Relaxed structures: In3AlSb4

In In3AlSb4, every Sb atom was replaced by N, P or As. Each began in the structure of In3AlSb4, and the atoms and the lattice relaxed within its symmetry.

In3AlSb4 (Pm), relaxed in BEEF-vdW (VASP):
{"group": "Pm", "cell": {"a": 7.646, "b": 4.63, "c": 8.034, "beta": 90.02}, "sites": [["Al", "1a", 0.5008, 0, 0.666], ["In", "1a", 0.9992, 0, 0.3395], ["In", "1b", 0.4994, 0.5, 0.1649], ["In", "1b", 0.9974, 0.5, 0.8291], ["Sb", "1a", 0.1439, 0, 0.6689], ["Sb", "1a", 0.6211, 0, 0.347], ["Sb", "1b", 0.1216, 0.5, 0.1655], ["Sb", "1b", 0.6171, 0.5, 0.819]]}

In3AlSb4 (Pm), relaxed in r2SCAN+SOC (our DFT code):
{"group": "Pm", "cell": {"a": 7.495, "b": 4.553, "c": 7.881, "beta": 90.02}, "sites": [["Al", "1a", 0.5008, 0, 0.6668], ["In", "1a", 0.9992, 0, 0.3382], ["In", "1b", 0.4999, 0.5, 0.1655], ["In", "1b", 0.9977, 0.5, 0.8291], ["Sb", "1a", 0.142, 0, 0.6686], ["Sb", "1a", 0.6212, 0, 0.3459], ["Sb", "1b", 0.122, 0.5, 0.1656], ["Sb", "1b", 0.6176, 0.5, 0.8204]]}

In3AlSb4 (Pm), relaxed in revPBE0 (our DFT code):
{"group": "Pm", "cell": {"a": 7.515, "b": 4.566, "c": 7.919, "beta": 90.01}, "sites": [["Al", "1a", 0.501, 0, 0.6669], ["In", "1a", 0.9994, 0, 0.3378], ["In", "1b", 0.4998, 0.5, 0.166], ["In", "1b", 0.9983, 0.5, 0.829], ["Sb", "1a", 0.1415, 0, 0.668], ["Sb", "1a", 0.6211, 0, 0.346], ["Sb", "1b", 0.1217, 0.5, 0.1653], ["Sb", "1b", 0.6178, 0.5, 0.8211]]}

In3AlSb4 (Pm), relaxed in WC (SIESTA):
{"group": "Pm", "cell": {"a": 7.474, "b": 4.55, "c": 7.869, "beta": 90.02}, "sites": [["Al", "1a", 0.501, 0, 0.6671], ["In", "1a", 0.9995, 0, 0.3382], ["In", "1b", 0.5007, 0.5, 0.1652], ["In", "1b", 0.9973, 0.5, 0.8291], ["Sb", "1a", 0.1416, 0, 0.6689], ["Sb", "1a", 0.621, 0, 0.3459], ["Sb", "1b", 0.1222, 0.5, 0.1655], ["Sb", "1b", 0.6171, 0.5, 0.8201]]}

In3AlN4 (Pm), relaxed in BEEF-vdW (VASP):
{"group": "Pm", "cell": {"a": 5.634, "b": 3.458, "c": 6.044, "beta": 90.22}, "sites": [["Al", "1a", 0.5001, 0, 0.6646], ["In", "1a", 0.0008, 0, 0.3435], ["In", "1b", 0.0014, 0.5, 0.8248], ["In", "1b", 0.5025, 0.5, 0.1651], ["N", "1a", 0.1624, 0, 0.6694], ["N", "1a", 0.6124, 0, 0.3649], ["N", "1b", 0.1157, 0.5, 0.1638], ["N", "1b", 0.605, 0.5, 0.8038]]}

In3AlN4 (Pm), relaxed in revPBE0 (our DFT code):
{"group": "Pm", "cell": {"a": 5.553, "b": 3.426, "c": 5.975, "beta": 90.18}, "sites": [["Al", "1a", 0.5004, 0, 0.6644], ["In", "1a", 0.0014, 0, 0.3429], ["In", "1b", 0.0024, 0.5, 0.8253], ["In", "1b", 0.5026, 0.5, 0.1653], ["N", "1a", 0.1593, 0, 0.6693], ["N", "1a", 0.6125, 0, 0.362], ["N", "1b", 0.1154, 0.5, 0.1643], ["N", "1b", 0.6065, 0.5, 0.8065]]}

In3AlN4 (Pm), relaxed in WC (SIESTA):
{"group": "Pm", "cell": {"a": 5.584, "b": 3.44, "c": 5.998, "beta": 90.28}, "sites": [["Al", "1a", 0.501, 0, 0.6654], ["In", "1a", 0.0016, 0, 0.3436], ["In", "1b", 0.0006, 0.5, 0.8244], ["In", "1b", 0.5033, 0.5, 0.1647], ["N", "1a", 0.1607, 0, 0.6704], ["N", "1a", 0.6126, 0, 0.3631], ["N", "1b", 0.1156, 0.5, 0.1637], ["N", "1b", 0.6051, 0.5, 0.8046]]}

In3AlP4 (Pm), relaxed in BEEF-vdW (VASP):
{"group": "Pm", "cell": {"a": 6.792, "b": 4.127, "c": 7.158, "beta": 90.05}, "sites": [["Al", "1a", 0.5008, 0, 0.6663], ["In", "1a", 0.9996, 0, 0.3397], ["In", "1b", 0.4999, 0.5, 0.1657], ["In", "1b", 0.9977, 0.5, 0.8275], ["P", "1a", 0.148, 0, 0.6689], ["P", "1a", 0.6195, 0, 0.3513], ["P", "1b", 0.1205, 0.5, 0.1649], ["P", "1b", 0.6143, 0.5, 0.8156]]}

In3AlP4 (Pm), relaxed in r2SCAN+SOC (our DFT code):
{"group": "Pm", "cell": {"a": 6.717, "b": 4.087, "c": 7.083, "beta": 90.06}, "sites": [["Al", "1a", 0.5009, 0, 0.6665], ["In", "1a", 0.9996, 0, 0.3391], ["In", "1b", 0.5001, 0.5, 0.1657], ["In", "1b", 0.9978, 0.5, 0.828], ["P", "1a", 0.1462, 0, 0.6688], ["P", "1a", 0.6198, 0, 0.3498], ["P", "1b", 0.1209, 0.5, 0.1651], ["P", "1b", 0.6151, 0.5, 0.817]]}

In3AlP4 (Pm), relaxed in revPBE0 (our DFT code):
{"group": "Pm", "cell": {"a": 6.733, "b": 4.1, "c": 7.112, "beta": 90.04}, "sites": [["Al", "1a", 0.501, 0, 0.6665], ["In", "1a", 0.9998, 0, 0.3388], ["In", "1b", 0.5, 0.5, 0.1661], ["In", "1b", 0.9984, 0.5, 0.828], ["P", "1a", 0.1455, 0, 0.6684], ["P", "1a", 0.6197, 0, 0.3496], ["P", "1b", 0.1207, 0.5, 0.165], ["P", "1b", 0.6153, 0.5, 0.8177]]}

In3AlP4 (Pm), relaxed in WC (SIESTA):
{"group": "Pm", "cell": {"a": 6.724, "b": 4.095, "c": 7.089, "beta": 90.07}, "sites": [["Al", "1a", 0.501, 0, 0.6669], ["In", "1a", 0.9997, 0, 0.3391], ["In", "1b", 0.5008, 0.5, 0.1653], ["In", "1b", 0.9972, 0.5, 0.8279], ["P", "1a", 0.1459, 0, 0.6693], ["P", "1a", 0.6198, 0, 0.3496], ["P", "1b", 0.1213, 0.5, 0.165], ["P", "1b", 0.6147, 0.5, 0.8167]]}

In3AlAs4 (Pm), relaxed in BEEF-vdW (VASP):
{"group": "Pm", "cell": {"a": 7.091, "b": 4.299, "c": 7.465, "beta": 90.05}, "sites": [["Al", "1a", 0.5006, 0, 0.6659], ["As", "1a", 0.1471, 0, 0.6692], ["As", "1a", 0.6203, 0, 0.3503], ["As", "1b", 0.121, 0.5, 0.1649], ["As", "1b", 0.6148, 0.5, 0.8162], ["In", "1a", 0.9997, 0, 0.3402], ["In", "1b", 0.4999, 0.5, 0.1653], ["In", "1b", 0.9971, 0.5, 0.8281]]}

In3AlAs4 (Pm), relaxed in r2SCAN+SOC (our DFT code):
{"group": "Pm", "cell": {"a": 6.953, "b": 4.229, "c": 7.326, "beta": 90.05}, "sites": [["Al", "1a", 0.5007, 0, 0.6665], ["As", "1a", 0.1454, 0, 0.6691], ["As", "1a", 0.6202, 0, 0.3491], ["As", "1b", 0.1212, 0.5, 0.1651], ["As", "1b", 0.6154, 0.5, 0.8175], ["In", "1a", 0.9997, 0, 0.3391], ["In", "1b", 0.5003, 0.5, 0.1656], ["In", "1b", 0.9974, 0.5, 0.8281]]}

In3AlAs4 (Pm), relaxed in revPBE0 (our DFT code):
{"group": "Pm", "cell": {"a": 6.98, "b": 4.248, "c": 7.367, "beta": 90.03}, "sites": [["Al", "1a", 0.5009, 0, 0.6665], ["As", "1a", 0.1446, 0, 0.6685], ["As", "1a", 0.6202, 0, 0.3488], ["As", "1b", 0.121, 0.5, 0.165], ["As", "1b", 0.6157, 0.5, 0.8184], ["In", "1a", 0.9999, 0, 0.3387], ["In", "1b", 0.5001, 0.5, 0.166], ["In", "1b", 0.9981, 0.5, 0.8281]]}

In3AlAs4 (Pm), relaxed in WC (SIESTA):
{"group": "Pm", "cell": {"a": 6.957, "b": 4.24, "c": 7.339, "beta": 90.05}, "sites": [["Al", "1a", 0.5008, 0, 0.6669], ["As", "1a", 0.1447, 0, 0.6694], ["As", "1a", 0.6202, 0, 0.3489], ["As", "1b", 0.1216, 0.5, 0.1651], ["As", "1b", 0.6148, 0.5, 0.8172], ["In", "1a", 0, 0, 0.3389], ["In", "1b", 0.5013, 0.5, 0.1653], ["In", "1b", 0.9969, 0.5, 0.8283]]}

In3AlAs4 (Pm), held on the lattice of In3AlSb4, relaxed in r2SCAN (our DFT code):
{"group": "Pm", "cell": {"a": 7.496, "b": 4.554, "c": 7.882, "beta": 90.02}, "sites": [["Al", "1a", 0.4995, 0, 0.6634], ["As", "1a", 0.1439, 0, 0.6671], ["As", "1a", 0.6202, 0, 0.3487], ["As", "1b", 0.1205, 0.5, 0.1665], ["As", "1b", 0.6161, 0.5, 0.8183], ["In", "1a", 0.0005, 0, 0.3387], ["In", "1b", 0.0017, 0.5, 0.8291], ["In", "1b", 0.4979, 0.5, 0.1681]]}

In3AlAs4 (Pm), held on the lattice of In3AlSb4, relaxed in PBEsol (our DFT code):
{"group": "Pm", "cell": {"a": 7.45, "b": 4.534, "c": 7.839, "beta": 90.02}, "sites": [["Al", "1a", 0.4998, 0, 0.6638], ["As", "1a", 0.1431, 0, 0.6674], ["As", "1a", 0.6204, 0, 0.348], ["As", "1b", 0.1207, 0.5, 0.1665], ["As", "1b", 0.6162, 0.5, 0.8187], ["In", "1a", 0.0006, 0, 0.3386], ["In", "1b", 0.0013, 0.5, 0.8293], ["In", "1b", 0.4983, 0.5, 0.1678]]}

In3AlAs4 (Pm), held on the lattice of In3AlSb4, relaxed in BEEF-vdW (VASP):
{"group": "Pm", "cell": {"a": 7.646, "b": 4.631, "c": 8.034, "beta": 90.02}, "sites": [["Al", "1a", 0.4996, 0, 0.6626], ["As", "1a", 0.147, 0, 0.667], ["As", "1a", 0.6198, 0, 0.3513], ["As", "1b", 0.1196, 0.5, 0.1663], ["As", "1b", 0.6148, 0.5, 0.8161], ["In", "1a", 0.0008, 0, 0.3397], ["In", "1b", 0.0018, 0.5, 0.8283], ["In", "1b", 0.4971, 0.5, 0.1688]]}

In3AlAs4 (Pm), held on the lattice of In3AlSb4, relaxed in r2SCAN+SOC (our DFT code):
{"group": "Pm", "cell": {"a": 7.495, "b": 4.553, "c": 7.88, "beta": 90.02}, "sites": [["Al", "1a", 0.4996, 0, 0.6636], ["As", "1a", 0.1439, 0, 0.6671], ["As", "1a", 0.6202, 0, 0.3487], ["As", "1b", 0.1205, 0.5, 0.1664], ["As", "1b", 0.6162, 0.5, 0.8185], ["In", "1a", 0.0005, 0, 0.3384], ["In", "1b", 0.0017, 0.5, 0.8289], ["In", "1b", 0.4979, 0.5, 0.1683]]}

In3AlAs4 (Pm), held on the lattice of In3AlSb4, relaxed in revPBE0 (our DFT code):
{"group": "Pm", "cell": {"a": 7.515, "b": 4.566, "c": 7.918, "beta": 90.01}, "sites": [["Al", "1a", 0.4997, 0, 0.6635], ["As", "1a", 0.1429, 0, 0.6668], ["As", "1a", 0.6202, 0, 0.3483], ["As", "1b", 0.1204, 0.5, 0.1663], ["As", "1b", 0.6164, 0.5, 0.8192], ["In", "1a", 0.0009, 0, 0.3384], ["In", "1b", 0.002, 0.5, 0.8292], ["In", "1b", 0.4978, 0.5, 0.1684]]}

In3AlAs4 (Pm), held on the lattice of In3AlSb4, relaxed in WC (SIESTA):
{"group": "Pm", "cell": {"a": 7.474, "b": 4.55, "c": 7.869, "beta": 90.02}, "sites": [["Al", "1a", 0.4998, 0, 0.6643], ["As", "1a", 0.1435, 0, 0.6673], ["As", "1a", 0.6203, 0, 0.3485], ["As", "1b", 0.1206, 0.5, 0.1664], ["As", "1b", 0.6159, 0.5, 0.8182], ["In", "1a", 0.0004, 0, 0.3386], ["In", "1b", 0.0012, 0.5, 0.8291], ["In", "1b", 0.4986, 0.5, 0.1676]]}
